Computed properties of Ag6ZnGa5 (C2/m)

The starting structure is a calculated one from the Alexandria database (agm003677089).

We optimised the atoms and lattice with plane-wave r2SCAN in our DFT code, keeping the symmetry. For comparison we relaxed it with PBEsol (our DFT code) and the machine-learned potential PET-OMAD-S.

Computing times, on virtual CPUs of a shared AMD EPYC server
Method | k-points | One run
r2SCAN (our DFT code) | 5×5×7 | 1.8 min on 1 CPU
r2SCAN (VASP) | 5×5×7 | not given
PBEsol (our DFT code) | 5×5×7 | 72 s on 1 CPU
r2SCAN+SOC (our DFT code) | 5×5×7 | 2.2 min on 4 CPUs
HSE06 (our DFT code) | 5×5×7 | 82 s on 8 CPUs
PET-OMAD-S | n/a | under 1 s on 1 CPU
One run is the wall time to compute the 12-atom cell from scratch, at fixed geometry with those k-points, plus any analysis of its bands, orbitals and charges, which differs between methods.

The density of states is a broadened average over interpolated bands, and can be 20% or more from the value at the Fermi level itself.

The crystal is monoclinic (C2/m). Its primitive cell in extended XYZ format, in Å:
12
Lattice="4.5589 -4.4814 0.1313 4.5589 4.4814 0.1313 -1.0925 0 4.9087" pbc="T T T"
Zn 0 0 0
Ga 4.013 0 2.586
Ga 4.559 -1.497 0.131
Ga 4.559 1.497 0.131
Ga 4.013 -3 2.586
Ga 4.013 3 2.586
Ag 1.445 0 3.748
Ag 6.58 0 1.423
Ag 1.983 1.487 1.283
Ag 6.042 -1.487 3.888
Ag 6.042 1.487 3.888
Ag 1.983 -1.487 1.283

Formation energy (eV/atom): r2SCAN gives 0.041, PBEsol gives −0.027, PET-OMAD-S gives −0.038
Volume per atom (Å³): r2SCAN gives 16.82, PBEsol gives 16.39, PET-OMAD-S gives 16.25
Bulk modulus (GPa): PBEsol gives 95, PET-OMAD-S gives 90
Density of states within 0.4 eV of E_F (states/eV per atom): r2SCAN gives 0.30, PBEsol gives 0.32
Highest phonon at Γ (cm⁻¹): PBEsol gives 182, PET-OMAD-S gives 178

It has no band gap in r2SCAN. It has none in HSE06 either.

At 0 K, PET-OMAD-S finds no imaginary vibration in a supercell of 24 atoms. In r2SCAN it is unstable against its elements.